Relaxed structures: YNbSi

Films of YNbSi with (100) faces were cut to different thicknesses. Each has the bulk's composition, and bare surfaces. Indices refer to the conventional cell of the ordered crystal (I4/mmm). The in-plane lattice was held at the bulk's, and all atoms relaxed.

YNbSi (I4/mmm), relaxed in PBEsol:
{"group": "I4/mmm", "cell": {"a": 3.943, "c": 15.464}, "sites": [["Nb", "4c", 0, 0.5, 0], ["Si", "4e", 0, 0, 0.3767], ["Y", "4e", 0, 0, 0.1757]]}

The (100) surface of YNbSi (I4/mmm), 3.9 Å film, relaxed in r2SCAN:
12
Lattice="15.6194 0 0 0 3.9911 0 0 0 14.9712" pbc="T T F"
Nb 7.81 0 6.39
Y 4.96 1.996 6.366
Y 10.66 1.996 6.366
Nb 0 0 6.776
Si 1.913 1.996 6.863
Si 13.706 1.996 6.863
Si 5.896 0 8.108
Si 9.723 0 8.108
Nb 7.81 1.996 8.195
Y 2.85 0 8.605
Y 12.769 0 8.605
Nb 0 1.996 8.581

The (100) surface of YNbSi (I4/mmm), 3.9 Å film, relaxed in PBEsol:
12
Lattice="15.4644 0 0 0 3.943 0 0 0 14.9712" pbc="T T F"
Nb 7.732 0 6.447
Y 4.941 1.971 6.411
Y 10.524 1.971 6.411
Nb 0 0 6.699
Si 1.884 1.971 6.784
Si 13.581 1.971 6.784
Si 5.848 0 8.187
Si 9.616 0 8.187
Nb 7.732 1.971 8.272
Nb 0 1.971 8.525
Y 2.791 0 8.56
Y 12.673 0 8.56

The (100) surface of YNbSi (I4/mmm), 5.9 Å film, relaxed in r2SCAN:
18
Lattice="15.6194 0 0 0 3.9911 0 0 0 16.9423" pbc="T T F"
Nb 0 0 6.446
Si 1.869 1.996 6.518
Y 5.158 1.996 6.453
Y 10.461 1.996 6.453
Si 13.75 1.996 6.518
Nb 7.81 0 6.708
Y 2.787 0 8.471
Si 5.831 0 8.471
Si 9.788 0 8.471
Y 12.832 0 8.471
Nb 0 1.996 8.471
Nb 7.81 1.996 8.471
Nb 7.81 0 10.234
Si 1.869 1.996 10.424
Si 13.75 1.996 10.424
Nb 0 0 10.497
Y 5.158 1.996 10.489
Y 10.461 1.996 10.489

The (100) surface of YNbSi (I4/mmm), 5.9 Å film, relaxed in PBEsol:
18
Lattice="15.4644 0 0 0 3.943 0 0 0 16.9423" pbc="T T F"
Nb 0 0 6.505
Si 1.871 1.971 6.533
Y 5.112 1.971 6.47
Y 10.352 1.971 6.47
Si 13.593 1.971 6.533
Nb 7.732 0 6.71
Y 2.798 0 8.471
Si 5.77 0 8.471
Si 9.695 0 8.471
Y 12.666 0 8.471
Nb 0 1.971 8.471
Nb 7.732 1.971 8.471
Nb 7.732 0 10.233
Nb 0 0 10.437
Si 1.871 1.971 10.409
Si 13.593 1.971 10.409
Y 5.112 1.971 10.472
Y 10.352 1.971 10.472

The (100) surface of YNbSi (I4/mmm), 7.9 Å film, relaxed in r2SCAN:
24
Lattice="15.6194 0 0 0 3.9911 0 0 0 18.9135" pbc="T T F"
Y 5.117 1.996 6.443
Y 10.502 1.996 6.443
Nb 0 0 6.533
Si 1.843 1.996 6.58
Si 13.776 1.996 6.58
Nb 7.81 0 6.657
Si 5.843 0 8.413
Si 9.777 0 8.413
Nb 7.81 1.996 8.432
Y 2.762 0 8.458
Y 12.858 0 8.458
Nb 0 1.996 8.549
Nb 7.81 0 10.364
Nb 0 0 10.482
Si 1.967 1.996 10.5
Y 5.048 1.996 10.455
Y 10.571 1.996 10.455
Si 13.652 1.996 10.5
Si 5.966 0 12.333
Si 9.653 0 12.333
Nb 0 1.996 12.256
Nb 7.81 1.996 12.38
Y 2.693 0 12.47
Y 12.927 0 12.47

The (100) surface of YNbSi (I4/mmm), 7.9 Å film, relaxed in PBEsol:
24
Lattice="15.4644 0 0 0 3.943 0 0 0 18.9135" pbc="T T F"
Nb 0 0 6.523
Y 5.084 1.971 6.502
Y 10.381 1.971 6.502
Si 1.841 1.971 6.57
Si 13.623 1.971 6.57
Nb 7.732 0 6.716
Y 2.758 0 8.44
Y 12.706 0 8.44
Si 5.776 0 8.468
Si 9.689 0 8.468
Nb 0 1.971 8.513
Nb 7.732 1.971 8.487
Nb 0 0 10.426
Nb 7.732 0 10.401
Si 1.957 1.971 10.445
Si 13.508 1.971 10.445
Y 4.974 1.971 10.474
Y 10.49 1.971 10.474
Nb 0 1.971 12.198
Si 5.891 0 12.343
Si 9.574 0 12.343
Y 2.648 0 12.411
Y 12.816 0 12.411
Nb 7.732 1.971 12.39
